Relaxed structures: Sn2GeSi3N8

In Sn2GeSi3N8, a fraction x of the Sn atoms was replaced by Zr. Every composition used one cell of 14 atoms with 2 of these sites, and the atoms and the lattice relaxed.

Sn2GeSi3N8 (Pm), relaxed in PBE (VASP):
{"group": "Pm", "cell": {"a": 7.934, "b": 3.121, "c": 8.007, "beta": 116.73}, "sites": [["Ge", "1b", 0.8486, 0.5, 0.2342], ["N", "1a", 0.2999, 0, 0.6569], ["N", "1a", 0.3382, 0, 0.0324], ["N", "1a", 0.6245, 0, 0.6114], ["N", "1a", 0.9919, 0, 0.3212], ["N", "1b", 0.0503, 0.5, 0.7457], ["N", "1b", 0.2962, 0.5, 0.3268], ["N", "1b", 0.6509, 0.5, 0.2958], ["N", "1b", 0.7392, 0.5, 0.9794], ["Si", "1a", 0.1723, 0, 0.7871], ["Si", "1a", 0.2421, 0, 0.4144], ["Si", "1b", 0.4051, 0.5, 0.1726], ["Sn", "1a", 0.5794, 0, 0.841], ["Sn", "1b", 0.7615, 0.5, 0.581]]}

Sn2GeSi3N8 (Pm), relaxed in r2SCAN+rVV10 (VASP):
{"group": "Pm", "cell": {"a": 7.86, "b": 3.097, "c": 7.906, "beta": 116.37}, "sites": [["Ge", "1b", 0.8505, 0.5, 0.2335], ["N", "1a", 0.2988, 0, 0.6572], ["N", "1a", 0.3403, 0, 0.0319], ["N", "1a", 0.6221, 0, 0.6105], ["N", "1a", 0.9937, 0, 0.3228], ["N", "1b", 0.0487, 0.5, 0.747], ["N", "1b", 0.2969, 0.5, 0.327], ["N", "1b", 0.6511, 0.5, 0.2952], ["N", "1b", 0.7402, 0.5, 0.9767], ["Si", "1a", 0.1707, 0, 0.7875], ["Si", "1a", 0.2431, 0, 0.415], ["Si", "1b", 0.4065, 0.5, 0.1727], ["Sn", "1a", 0.5774, 0, 0.8419], ["Sn", "1b", 0.76, 0.5, 0.5813]]}

Sn2GeSi3N8 (Pm), relaxed in PW91 (SIESTA):
{"group": "Pm", "cell": {"a": 7.925, "b": 3.136, "c": 8.016, "beta": 116.41}, "sites": [["Ge", "1b", 0.8552, 0.5, 0.236], ["N", "1a", 0.2989, 0, 0.659], ["N", "1a", 0.3398, 0, 0.0294], ["N", "1a", 0.6071, 0, 0.6033], ["N", "1a", 0.9977, 0, 0.3286], ["N", "1b", 0.0447, 0.5, 0.7479], ["N", "1b", 0.2964, 0.5, 0.3243], ["N", "1b", 0.6515, 0.5, 0.293], ["N", "1b", 0.7524, 0.5, 0.9775], ["Si", "1a", 0.1669, 0, 0.7852], ["Si", "1a", 0.2506, 0, 0.4184], ["Si", "1b", 0.4054, 0.5, 0.17], ["Sn", "1a", 0.5792, 0, 0.8485], ["Sn", "1b", 0.7543, 0.5, 0.5791]]}

ZrSnGeSi3N8 (Pm), relaxed in PBE (VASP):
{"group": "Pm", "cell": {"a": 7.971, "b": 3.116, "c": 8.0, "beta": 115.9}, "sites": [["Ge", "1b", 0.2293, 0.5, 0.8417], ["N", "1a", 0.0323, 0, 0.3434], ["N", "1a", 0.3177, 0, 0.9863], ["N", "1a", 0.6277, 0, 0.6437], ["N", "1a", 0.6521, 0, 0.2977], ["N", "1b", 0.2952, 0.5, 0.6472], ["N", "1b", 0.3262, 0.5, 0.2955], ["N", "1b", 0.7503, 0.5, 0.0589], ["N", "1b", 0.9747, 0.5, 0.7337], ["Si", "1a", 0.4094, 0, 0.233], ["Si", "1a", 0.7891, 0, 0.1744], ["Si", "1b", 0.1714, 0.5, 0.4072], ["Sn", "1a", 0.8406, 0, 0.5702], ["Zr", "1b", 0.5839, 0.5, 0.7671]]}

ZrSnGeSi3N8 (Pm), relaxed in r2SCAN+rVV10 (VASP):
{"group": "Pm", "cell": {"a": 7.754, "b": 3.093, "c": 7.951, "beta": 114.94}, "sites": [["Ge", "1b", 0.2261, 0.5, 0.8457], ["N", "1a", 0.0322, 0, 0.3554], ["N", "1a", 0.3138, 0, 0.989], ["N", "1a", 0.6189, 0, 0.6295], ["N", "1a", 0.6506, 0, 0.2927], ["N", "1b", 0.2981, 0.5, 0.6527], ["N", "1b", 0.3227, 0.5, 0.2954], ["N", "1b", 0.7612, 0.5, 0.0585], ["N", "1b", 0.9661, 0.5, 0.7317], ["Si", "1a", 0.4068, 0, 0.2332], ["Si", "1a", 0.7926, 0, 0.1724], ["Si", "1b", 0.175, 0.5, 0.416], ["Sn", "1a", 0.8431, 0, 0.5615], ["Zr", "1b", 0.5928, 0.5, 0.7663]]}

ZrSnGeSi3N8 (Pm), relaxed in PW91 (SIESTA):
{"group": "Pm", "cell": {"a": 7.938, "b": 3.128, "c": 8.024, "beta": 115.48}, "sites": [["Ge", "1b", 0.2295, 0.5, 0.8456], ["N", "1a", 0.0305, 0, 0.3479], ["N", "1a", 0.3218, 0, 0.9894], ["N", "1a", 0.6198, 0, 0.6322], ["N", "1a", 0.6528, 0, 0.2956], ["N", "1b", 0.2967, 0.5, 0.6496], ["N", "1b", 0.3244, 0.5, 0.2958], ["N", "1b", 0.7528, 0.5, 0.0541], ["N", "1b", 0.9705, 0.5, 0.7426], ["Si", "1a", 0.4101, 0, 0.2359], ["Si", "1a", 0.7883, 0, 0.17], ["Si", "1b", 0.1715, 0.5, 0.4103], ["Sn", "1a", 0.845, 0, 0.5678], ["Zr", "1b", 0.5862, 0.5, 0.7633]]}

Zr2GeSi3N8 (Pm), relaxed in PBE (VASP):
{"group": "Pm", "cell": {"a": 7.838, "b": 3.126, "c": 7.962, "beta": 113.67}, "sites": [["Ge", "1b", 0.2273, 0.5, 0.8465], ["N", "1a", 0.0277, 0, 0.3554], ["N", "1a", 0.3125, 0, 0.9865], ["N", "1a", 0.6263, 0, 0.638], ["N", "1a", 0.646, 0, 0.2927], ["N", "1b", 0.3002, 0.5, 0.6515], ["N", "1b", 0.3226, 0.5, 0.2954], ["N", "1b", 0.7589, 0.5, 0.0573], ["N", "1b", 0.9759, 0.5, 0.7216], ["Si", "1a", 0.4073, 0, 0.2305], ["Si", "1a", 0.7889, 0, 0.1738], ["Si", "1b", 0.1718, 0.5, 0.4153], ["Zr", "1a", 0.8447, 0, 0.5664], ["Zr", "1b", 0.5899, 0.5, 0.7691]]}

Zr2GeSi3N8 (Pm), relaxed in PW91 (SIESTA):
{"group": "Pm", "cell": {"a": 7.841, "b": 3.138, "c": 7.982, "beta": 113.53}, "sites": [["Ge", "1b", 0.2273, 0.5, 0.849], ["N", "1a", 0.0264, 0, 0.3558], ["N", "1a", 0.3163, 0, 0.9888], ["N", "1a", 0.623, 0, 0.6324], ["N", "1a", 0.6481, 0, 0.2941], ["N", "1b", 0.3009, 0.5, 0.6525], ["N", "1b", 0.3233, 0.5, 0.2969], ["N", "1b", 0.758, 0.5, 0.0537], ["N", "1b", 0.9728, 0.5, 0.7241], ["Si", "1a", 0.4089, 0, 0.2334], ["Si", "1a", 0.7876, 0, 0.171], ["Si", "1b", 0.1709, 0.5, 0.4161], ["Zr", "1a", 0.8462, 0, 0.5663], ["Zr", "1b", 0.5903, 0.5, 0.766]]}
